Trigonal Mg3ZnSnSiO8 from first principles

This crystal was derived from Mg4SnSiO8 (F-43m; itself made from Mg2SiO4 by substitution) by replacing 25% of the Mg by Zn in an ordered pattern.

Our DFT code relaxed the cell in r2SCAN, with our DFT code's soft PAW datasets, plane waves to 500 eV, Gaussian smearing of 0.02 eV. That geometry also served for the hybrid HSE06 (VASP). A copy was also relaxed with PBEsol (our DFT code).

Computing times, on virtual CPUs of a shared Intel Xeon (Granite Rapids) server
Method | k-points | One run
r2SCAN (our DFT code) | 5×5×5 | 1.8 min on 1 CPU
PBEsol (our DFT code) | 5×5×5 | 70 s on 1 CPU
r2SCAN+D3(BJ)-ATM (our DFT code) | 5×5×5 | 36 s on 1 CPU
HSE06 (VASP) | 3×3×3 | not given
One run is the wall time to compute the 14-atom cell from scratch, at fixed geometry with those k-points, plus any analysis of its bands, orbitals and charges, which differs between methods.

Band gap (eV): r2SCAN gives 3.02, HSE06 gives 4.19, PBEsol gives 2.25
Formation energy (eV/atom): r2SCAN gives −2.506, PBEsol gives −2.334
Volume per atom (Å³): r2SCAN gives 10.45, PBEsol gives 10.48
Mean static permittivity: r2SCAN gives 10.6, PBEsol gives 11.5
Bulk modulus (GPa): PBEsol gives 161
Harmonic-mean electron mass (m_e): r2SCAN gives 0.331, PBEsol gives 0.300

In r2SCAN the gap is nearly direct; the valence edge is mainly O p.

At 0 K, r2SCAN finds no imaginary vibration at the zone centre.

The crystal is trigonal (R3m). Its primitive cell in POSCAR format:
Mg3ZnSnSiO8
1.0
-0.0277 4.1678 4.1678
4.1678 -0.0277 4.1678
4.1678 4.1678 -0.0277
O Zn Mg Si Sn
8 1 3 1 1
Direct
0.1339 0.1339 0.1339
0.599 0.1327 0.1327
0.1327 0.1327 0.599
0.1327 0.599 0.1327
0.6329 0.6329 0.6329
0.0981 0.6365 0.6365
0.6365 0.6365 0.0981
0.6365 0.0981 0.6365
0.3742 0.3742 0.3742
0.8769 0.3736 0.3736
0.3736 0.3736 0.8769
0.3736 0.8769 0.3736
0.7499 0.7499 0.7499
0.9996 0.9996 0.9996